CoPtCu (Imm2)

This crystal was derived from CoPtNi (Imm2) by replacing Ni by Cu.

PBEsol: plane-wave DFT (our DFT code), gave the structure
HSE06: hybrid DFT (our DFT code), relaxed for itself
PET-OMat-S: machine-learned potential, relaxed for itself
r2SCAN: meta-GGA DFT (our DFT code), relaxed for itself

Computing times, on virtual CPUs of a shared AMD EPYC server
Method | k-points | One run
PBEsol (our DFT code) | 14×14×14 | 2.4 min on 1 CPU
OFR2 (VASP) | 14×14×14 | not given
r2SCAN (our DFT code) | 14×14×14 | 2.6 min on 1 CPU
HSE06 (our DFT code) | 11×11×11 | 58 s on 8 CPUs
PET-OMat-S | n/a | under 1 s on 1 CPU
PBEsol+DMFT (w2dynamics) | 16×16×16 | not given
One run is the wall time to compute the 3-atom cell from scratch, at fixed geometry with those k-points, plus any analysis of its bands, orbitals and charges, which differs between methods. DMFT's k-points and times are for primitive cells, which can have fewer atoms, and one run covers its bands and all the iterations of its loop.

The Fermi velocity is from interpolated bands, which at times puts it 10 to 20% too low. HSE06 tends to make a metal's bands too wide and its moments too large, so a GGA is often nearer to measurement. The density of states is a broadened average over interpolated bands, and can be 20% or more from the value at the Fermi level itself. Bulk CoPtCu was computed with parallel spins. At its relaxed geometry under PBEsol, the lower of two antiparallel starts ends about 80 meV per magnetic atom higher, and no other order was tried.

The crystal is orthorhombic (Imm2). Its primitive cell in POSCAR format:
CoPtCu
1.0
-2.6636 0 0
0 3.6095 0
1.3318 -1.8048 -3.8839
Co Cu Pt
1 1 1
Direct
0.9966 0.9966 0.9932
0.6591 0.6591 0.3182
0.3302 0.3302 0.6604

At 0 K, PBEsol finds no imaginary vibration at the zone centre, though r2SCAN finds it unstable, with imaginary vibration at the zone centre (down to 135i cm⁻¹).

Property | PBEsol | HSE06 | PET-OMat-S | r2SCAN
Formation energy (eV/atom) | −0.017 | −0.298 | −0.038 | −0.066
Spin moment per atom (μB) | 0.72 | 0.86 | n/a | 0.80
Volume per atom (Å³) | 12.45 | 13.50 | 12.97 | 12.84
Bulk modulus (GPa) | 224 | n/a | 186 | n/a
Density of states at E_F (states/eV per atom) | 1.03 | 0.26 | n/a | 0.75
Shear modulus (GPa) | 91 | n/a | 75 | n/a
Debye temperature from elasticity (K) | 365 | n/a | 334 | n/a
Highest phonon at Γ (cm⁻¹) | 235 | 225 | 222 | 228
Mean Fermi velocity (10⁵ m/s) | 2.9 | n/a | n/a | 3.9

It has no band gap in PBEsol, and the states at the Fermi level are mainly Co d. It has none in HSE06 either. The force field EAM disagrees on the shear modulus, giving 52 GPa. Dynamical mean-field theory (PBEsol+DMFT in w2dynamics; U = 7.3 eV and J = 0.88 eV on Co d) describes the paramagnet at 600 K. Such results depend on U and J. The paramagnet is a metal whose quasiparticles are damped, so its mass enhancement is rough. It has a mass enhancement of 4.1 and unscreened d moments of up to 1.5 μB.